Relaxed structures: In2GaAl2Sb5

The amount of Hg in In2GaAl2Sb5 was varied, by putting it in place of one In atom (site 1 of 2) in cells of 30 and 20 atoms. In each cell the atoms and the lattice relaxed.

In2GaAl2Sb5 (Cm), relaxed in r2SCAN (VASP):
{"group": "Cm", "cell": {"a": 14.81, "b": 4.467, "c": 10.952, "beta": 119.46}, "sites": [["Al", "2a", 0.2947, 0.5, 0.1898], ["Al", "2a", 0.4988, 0.5, 0.9994], ["Ga", "2a", 0.2049, 0, 0.8095], ["In", "2a", 0.0983, 0.5, 0.3993], ["In", "2a", 0.4033, 0, 0.6029], ["Sb", "2a", 0.1127, 0.5, 0.6665], ["Sb", "2a", 0.1962, 0, 0.0481], ["Sb", "2a", 0.3007, 0.5, 0.4372], ["Sb", "2a", 0.4005, 0, 0.8597], ["Sb", "2a", 0.4899, 0.5, 0.2375]]}

In2GaAl2Sb5 (Cm), relaxed in LDA (CP2K):
{"group": "Cm", "cell": {"a": 14.609, "b": 4.409, "c": 10.799, "beta": 119.49}, "sites": [["Al", "2a", 0.001, 0, 0.0008], ["Al", "2a", 0.2052, 0, 0.8102], ["Ga", "2a", 0.2954, 0.5, 0.1907], ["In", "2a", 0.0968, 0.5, 0.397], ["In", "2a", 0.4016, 0, 0.6005], ["Sb", "2a", 0.0099, 0, 0.7624], ["Sb", "2a", 0.0995, 0.5, 0.1403], ["Sb", "2a", 0.1993, 0, 0.5627], ["Sb", "2a", 0.3037, 0.5, 0.9517], ["Sb", "2a", 0.3876, 0, 0.3336]]}

Hg substituting for In (site 1 of 2) in In2GaAl2Sb5 (Cm), 16.7% Hg, relaxed in r2SCAN (VASP):
30
Lattice="7.41 -6.6575 0.0228 7.41 6.6575 0.0228 -5.3597 0 9.5395" pbc="T T T"
Sb 10.058 -2.214 0.476
Sb 2.637 0 0.465
Sb 10.058 2.214 0.476
Al 3.336 -2.225 1.825
Al 10.762 0 1.842
Al 3.336 2.225 1.825
Sb 5.971 -2.212 2.291
Sb 13.392 0 2.316
Sb 5.971 2.212 2.291
In 6.751 -4.43 3.838
In 6.751 4.43 3.838
In 6.722 0 3.861
Sb 2.113 -2.173 4.188
Sb 9.52 0 4.206
Sb 2.113 2.173 4.188
In 2.752 -4.408 5.76
Hg 2.76 0 5.823
In 2.752 4.408 5.76
Sb 5.507 -4.435 6.384
Sb 5.475 0 6.39
Sb 5.507 4.435 6.384
Ga 6.123 -2.204 7.739
Ga -1.291 0 7.737
Ga 6.123 2.204 7.739
Sb 1.335 -4.428 8.217
Sb 1.322 0 8.209
Sb 1.335 4.428 8.217
Al 2.035 -2.201 9.559
Al 9.443 0 9.577
Al 2.035 2.201 9.559

Hg substituting for In (site 1 of 2) in In2GaAl2Sb5 (Cm), 16.7% Hg, relaxed in PBEsol (VASP):
30
Lattice="7.3824 -6.629 0.0243 7.3824 6.629 0.0243 -5.3377 0 9.4948" pbc="T T T"
Sb 10.024 -2.204 0.47
Sb 2.63 0 0.462
Sb 10.024 2.204 0.47
Al 3.323 -2.217 1.819
Al 10.726 0 1.834
Al 3.323 2.217 1.819
Sb 5.951 -2.202 2.287
Sb 13.348 0 2.316
Sb 5.951 2.202 2.287
In 6.728 -4.409 3.826
In 6.701 0 3.849
In 6.728 4.409 3.826
Sb 2.105 -2.157 4.179
Sb 9.483 0 4.193
Sb 2.105 2.157 4.179
In 2.741 -4.39 5.733
In 2.741 4.39 5.733
Hg 2.749 0 5.798
Sb 5.484 -4.417 6.355
Sb 5.445 0 6.357
Sb 5.484 4.417 6.355
Ga 6.103 -2.194 7.698
Ga -1.285 0 7.699
Ga 6.103 2.194 7.698
Sb 1.33 -4.408 8.176
Sb 1.319 0 8.162
Sb 1.33 4.408 8.176
Al 2.032 -2.19 9.516
Al 9.412 0 9.534
Al 2.032 2.19 9.516

Hg substituting for In (site 1 of 2) in In2GaAl2Sb5 (Cm), 16.7% Hg, relaxed in LDA (CP2K):
30
Lattice="7.3103 -6.5664 0.0224 7.3103 6.5664 0.0224 -5.2877 0 9.4057" pbc="T T T"
Sb 9.925 -2.182 0.467
Sb 2.602 0 0.461
Sb 9.925 2.182 0.467
Al 3.29 -2.197 1.8
Al 10.619 0 1.814
Al 3.29 2.197 1.8
Sb 5.89 -2.182 2.258
Sb 13.214 0 2.284
Sb 5.89 2.182 2.258
In 6.658 -4.368 3.786
In 6.632 0 3.808
In 6.658 4.368 3.786
Sb 2.083 -2.141 4.133
Sb 9.391 0 4.147
Sb 2.083 2.141 4.133
In 2.713 -4.349 5.679
Hg 2.72 0 5.74
In 2.713 4.349 5.679
Sb 5.43 -4.375 6.293
Sb 5.396 0 6.297
Sb 5.43 4.375 6.293
Ga 6.044 -2.174 7.627
Ga -1.276 0 7.628
Ga 6.044 2.174 7.627
Sb 1.319 -4.366 8.103
Sb 1.305 0 8.092
Sb 1.319 4.366 8.103
Al 2.01 -2.169 9.425
Al 9.319 0 9.442
Al 2.01 2.169 9.425

Hg substituting for In (site 1 of 2) in In2GaAl2Sb5 (Cm), 25% Hg, relaxed in r2SCAN (VASP):
20
Lattice="-7.4146 2.2042 -0.0272 -0.0072 8.7929 0.005 -2.0563 -2.202 -9.6324" pbc="T T T"
Al -2.08 2.207 -9.627
Al -2.084 6.582 -9.624
Sb -6.825 -0.002 -9.211
Sb -6.832 4.397 -9.212
Al -6.132 2.202 -7.828
Al -6.129 6.59 -7.821
Sb -3.498 2.183 -7.353
Sb -3.495 6.605 -7.344
In -2.726 0.004 -5.751
In -2.727 4.39 -5.785
Sb -7.354 2.162 -5.459
Sb -7.361 6.634 -5.458
In -6.712 4.399 -3.838
Hg -6.715 8.797 -3.765
Sb -3.952 4.402 -3.232
Sb -3.986 8.79 -3.225
Ga -3.351 2.185 -1.856
Ga -3.34 6.613 -1.844
Sb -0.724 2.202 -1.361
Sb -0.726 6.595 -1.357

Hg substituting for In (site 1 of 2) in In2GaAl2Sb5 (Cm), 25% Hg, relaxed in PBEsol (VASP):
20
Lattice="-7.3887 2.1961 -0.0274 -0.0096 8.7524 0.0062 -2.0492 -2.1926 -9.5897" pbc="T T T"
Al -2.071 2.196 -9.584
Al -2.078 6.551 -9.58
Sb -6.799 -0.001 -9.175
Sb -6.807 4.377 -9.175
Al -6.11 2.191 -7.791
Al -6.109 6.56 -7.784
Sb -3.483 2.171 -7.314
Sb -3.482 6.578 -7.304
In -2.718 4.369 -5.756
In -2.711 0.005 -5.717
Sb -7.327 2.144 -5.424
Sb -7.339 6.615 -5.426
In -6.693 4.381 -3.826
Hg -6.693 8.755 -3.747
Sb -3.946 4.384 -3.221
Sb -3.985 8.749 -3.212
Ga -3.341 2.177 -1.855
Ga -3.329 6.582 -1.839
Sb -0.726 2.192 -1.361
Sb -0.726 6.564 -1.359

Hg substituting for In (site 1 of 2) in In2GaAl2Sb5 (Cm), 25% Hg, relaxed in LDA (CP2K):
20
Lattice="-7.3171 2.1761 -0.0257 -0.0097 8.6723 0.0057 -2.0274 -2.172 -9.4962" pbc="T T T"
Al -2.048 2.177 -9.491
Al -2.056 6.491 -9.486
Sb -6.734 -0.001 -9.078
Sb -6.74 4.338 -9.081
Al -6.05 2.173 -7.717
Al -6.048 6.499 -7.708
Sb -3.452 2.152 -7.249
Sb -3.448 6.516 -7.237
In -2.686 0.006 -5.665
In -2.692 4.328 -5.701
Sb -7.255 2.132 -5.377
Sb -7.266 6.547 -5.377
In -6.627 4.341 -3.782
Hg -6.629 8.677 -3.717
Sb -3.905 4.343 -3.187
Sb -3.94 8.67 -3.18
Ga -3.308 2.157 -1.831
Ga -3.297 6.522 -1.819
Sb -0.716 2.172 -1.34
Sb -0.717 6.504 -1.34
